Relaxed structures: Ti2Pt2In

Films of Ti2Pt2In with (100) faces were cut to different thicknesses. Each has the bulk's composition, and bare surfaces. Indices refer to the conventional cell of the ordered crystal (P4/mbm). The in-plane lattice was held at the bulk's, and all atoms relaxed.

Ti2Pt2In (P4/mbm), relaxed in r2SCAN:
{"group": "P4/mbm", "cell": {"a": 7.365, "c": 3.156}, "sites": [["In", "2b", 0, 0, 0.5], ["Pt", "4h", 0.1316, 0.3684, 0.5], ["Ti", "4g", 0.1653, 0.6653, 0]]}

Ti2Pt2In (P4/mbm), relaxed in PBEsol:
{"group": "P4/mbm", "cell": {"a": 7.352, "c": 3.105}, "sites": [["In", "2b", 0, 0, 0.5], ["Pt", "4h", 0.1308, 0.3692, 0.5], ["Ti", "4g", 0.1658, 0.6658, 0]]}

Ti2Pt2In (P4/mbm), relaxed in r2SCAN+SOC:
{"group": "P4/mbm", "cell": {"a": 7.368, "c": 3.145}, "sites": [["In", "2b", 0, 0, 0.5], ["Pt", "4h", 0.1312, 0.3688, 0.5], ["Ti", "4g", 0.1655, 0.6655, 0]]}

The (100) surface of Ti2Pt2In (P4/mbm), 3.7 Å film, relaxed in r2SCAN:
5
Lattice="7.365 0 0 0 3.1557 0 0 0 15.4387" pbc="T T F"
Pt 3.188 1.578 6.178
Ti 4.925 0 7.395
In 0 1.578 7.719
Ti 2.44 0 8.044
Pt 4.177 1.578 9.261

The (100) surface of Ti2Pt2In (P4/mbm), 3.7 Å film, relaxed in PBEsol:
5
Lattice="7.3524 0 0 0 3.1053 0 0 0 15.4387" pbc="T T F"
Pt 3.154 1.553 6.185
Ti 4.922 0 7.363
In 0 1.553 7.719
Ti 2.43 0 8.076
Pt 4.199 1.553 9.254

The (100) surface of Ti2Pt2In (P4/mbm), 3.7 Å film, relaxed in r2SCAN+SOC:
5
Lattice="7.3681 0 0 0 3.1456 0 0 0 15.4387" pbc="T T F"
Pt 3.072 1.573 6.28
Ti 4.963 0 7.281
In 0 1.573 7.719
Ti 2.405 0 8.157
Pt 4.296 1.573 9.159

The (100) surface of Ti2Pt2In (P4/mbm), 7.4 Å film, relaxed in r2SCAN:
10
Lattice="7.365 0 0 0 3.1557 0 0 0 19.1154" pbc="T T F"
Pt 2.802 1.578 6.767
Ti 4.898 0 6.876
In 0.035 1.578 7.335
Ti 2.386 0 8.86
Pt 4.61 1.578 8.857
Ti 6.068 0 10.256
Pt 0.927 1.578 10.258
In 3.717 1.578 11.781
Ti 1.216 0 12.24
Pt 6.484 1.578 12.348

The (100) surface of Ti2Pt2In (P4/mbm), 7.4 Å film, relaxed in PBEsol:
10
Lattice="7.3524 0 0 0 3.1053 0 0 0 19.1154" pbc="T T F"
Ti 4.9 0 6.834
Pt 2.79 1.553 6.775
In 0.03 1.553 7.414
Pt 4.589 1.553 8.826
Ti 2.396 0 8.884
Ti 6.072 0 10.231
Pt 0.913 1.553 10.29
In 3.706 1.553 11.701
Ti 1.224 0 12.282
Pt 6.466 1.553 12.341

The (100) surface of Ti2Pt2In (P4/mbm), 7.4 Å film, relaxed in r2SCAN+SOC:
10
Lattice="7.3681 0 0 0 3.1456 0 0 0 19.1154" pbc="T T F"
Pt 2.809 1.573 6.76
Ti 4.901 0 6.874
In 0.04 1.573 7.332
Ti 2.385 0 8.849
Pt 4.601 1.573 8.859
Ti 6.069 0 10.267
Pt 0.917 1.573 10.257
In 3.725 1.573 11.784
Ti 1.217 0 12.241
Pt 6.493 1.573 12.356

The (100) surface of Ti2Pt2In (P4/mbm), 11.0 Å film, relaxed in r2SCAN:
15
Lattice="7.365 0 0 0 3.1557 0 0 0 22.7922" pbc="T T F"
Ti 4.932 0 6.782
Pt 2.815 1.578 6.775
In 0.065 1.578 7.401
Pt 4.668 1.578 8.761
Ti 2.402 0 8.899
Ti 6.187 0 10.173
Pt 0.956 1.578 10.395
In 3.683 1.578 11.396
Pt 6.409 1.578 12.398
Ti 1.178 0 12.619
Ti 4.963 0 13.893
Pt 2.697 1.578 14.031
In 7.3 1.578 15.391
Ti 2.433 0 16.01
Pt 4.55 1.578 16.017

The (100) surface of Ti2Pt2In (P4/mbm), 11.0 Å film, relaxed in PBEsol:
15
Lattice="7.3524 0 0 0 3.1053 0 0 0 22.7922" pbc="T T F"
Ti 4.942 0 6.764
Pt 2.82 1.553 6.777
In 0.071 1.553 7.48
Pt 4.647 1.553 8.755
Ti 2.417 0 8.908
Ti 6.151 0 10.194
Pt 0.945 1.553 10.402
In 3.676 1.553 11.396
Pt 6.408 1.553 12.39
Ti 1.202 0 12.598
Ti 4.936 0 13.885
Pt 2.705 1.553 14.037
In 7.281 1.553 15.312
Ti 2.41 0 16.028
Pt 4.532 1.553 16.015

The (100) surface of Ti2Pt2In (P4/mbm), 11.0 Å film, relaxed in r2SCAN+SOC:
15
Lattice="7.3681 0 0 0 3.1456 0 0 0 22.7922" pbc="T T F"
Ti 4.928 0 6.777
Pt 2.821 1.573 6.77
In 0.067 1.573 7.405
Pt 4.663 1.573 8.76
Ti 2.401 0 8.89
Ti 6.188 0 10.176
Pt 0.954 1.573 10.396
In 3.684 1.573 11.396
Pt 6.414 1.573 12.397
Ti 1.18 0 12.616
Ti 4.967 0 13.902
Pt 2.705 1.573 14.032
In 7.301 1.573 15.387
Ti 2.44 0 16.015
Pt 4.547 1.573 16.022
